Tetragonal MgTiN2 from first principles

MgTiN2 was modelled from MgZrN2 (I41/amd) by replacing Zr by Ta, then replacing Ta by Ti.

Method
The geometry is from r2SCAN (our DFT code, 500 eV cutoff) under symmetry constraints. Values from the hybrid HSE06 (our DFT code), PBEsol (our DFT code) and the machine-learned potential MACE-MPA-0 follow a separate relaxation.

Computing times, on virtual CPUs of a shared AMD EPYC server
Method | k-points | One run
r2SCAN (our DFT code) | 12×12×12 | 54 s on 1 CPU
r2SCAN (VASP) | 12×12×12 | not given
PBEsol (our DFT code) | 12×12×12 | 32 s on 1 CPU
MN15-L (VASP) | 12×12×12 | not given
r2SCAN+rVV10 (VASP) | 12×12×12 | not given
HSE06 (our DFT code) | 11×11×11 | 40 s on 12 CPUs
MACE-MPA-0 | n/a | under 1 s on 1 CPU
One run is the wall time to compute the 8-atom cell from scratch, at fixed geometry with those k-points, plus any analysis of its bands, orbitals and charges, which differs between methods.

A machine-learned potential finds that this structure, once disturbed, distorts and gains at least 7 meV per atom. The density of states is a broadened average over interpolated bands, and can be 20% or more from the value at the Fermi level itself.

Properties
Band gap (eV): r2SCAN gives 0.12, HSE06 gives 0.76, PBEsol gives 0.00
Formation energy (eV/atom): r2SCAN gives −1.531, HSE06 gives −1.412, PBEsol gives −1.418, MACE-MPA-0 gives −1.350
Volume per atom (Å³): r2SCAN gives 9.69, HSE06 gives 9.59, PBEsol gives 9.58, MACE-MPA-0 gives 9.94
Density of states at E_F (states/eV per atom): PBEsol gives 0.03
Highest phonon at Γ (cm⁻¹): r2SCAN gives 605, HSE06 gives 614, PBEsol gives 590, MACE-MPA-0 gives 529

The r2SCAN gap is so narrow that the bands may be crossed or inverted.

Experiment
A sample of this composition has been made, with a cell that fits Fm-3m (Wang et al., 2018).

Stability
At 0 K, r2SCAN finds it unstable, with imaginary vibration at the zone centre (down to 160i cm⁻¹).

Structure
The crystal is tetragonal (I41/amd). Its primitive cell in fractional coordinates:
a, b, c = 5.253, 5.253, 5.253 Å; α, β, γ = 132.42°, 132.42°, 69.56°
N 0.7623 0.7623 0
N 0.9877 0.4877 0.5
N 0.5123 0.0123 0.5
N 0.2377 0.2377 0
Mg 0.25 0.75 0.5
Mg 0.5 0.5 0
Ti 0 0 0
Ti 0.75 0.25 0.5